Relaxed structures: Sc4In3N7

The Sc and In atoms of Sc4In3N7 were arranged in different patterns on the sites that they share. All patterns used one cell of 14 atoms with 7 of these sites, and the atoms and the lattice relaxed.

Sc4In3N7 (R-3m), R-3m order with 43% unlike pairs, relaxed in PBE (VASP):
{"group": "R-3m", "cell": {"a": 3.272, "c": 55.145}, "sites": [["In", "3a", 0, 0, 0], ["In", "6c", 0, 0, 0.4288], ["N", "3b", 0, 0, 0.5], ["N", "6c", 0, 0, 0.0704], ["N", "6c", 0, 0, 0.2127], ["N", "6c", 0, 0, 0.3585], ["Sc", "6c", 0, 0, 0.1431], ["Sc", "6c", 0, 0, 0.2856]]}

Sc4In3N7 (R-3m), R-3m order with 29% unlike pairs, relaxed in PBE (VASP):
{"group": "R-3m", "cell": {"a": 3.265, "c": 55.397}, "sites": [["In", "3b", 0, 0, 0.5], ["In", "6c", 0, 0, 0.3582], ["N", "3a", 0, 0, 0], ["N", "6c", 0, 0, 0.1416], ["N", "6c", 0, 0, 0.2835], ["N", "6c", 0, 0, 0.4291], ["Sc", "6c", 0, 0, 0.0723], ["Sc", "6c", 0, 0, 0.2141]]}

Sc4In3N7 (R-3m), R-3m order with 14% unlike pairs, relaxed in PBE (VASP):
{"group": "R-3m", "cell": {"a": 3.257, "c": 55.632}, "sites": [["In", "3b", 0, 0, 0.5], ["In", "6c", 0, 0, 0.2161], ["N", "3a", 0, 0, 0], ["N", "6c", 0, 0, 0.1419], ["N", "6c", 0, 0, 0.2868], ["N", "6c", 0, 0, 0.4256], ["Sc", "6c", 0, 0, 0.0699], ["Sc", "6c", 0, 0, 0.3566]]}
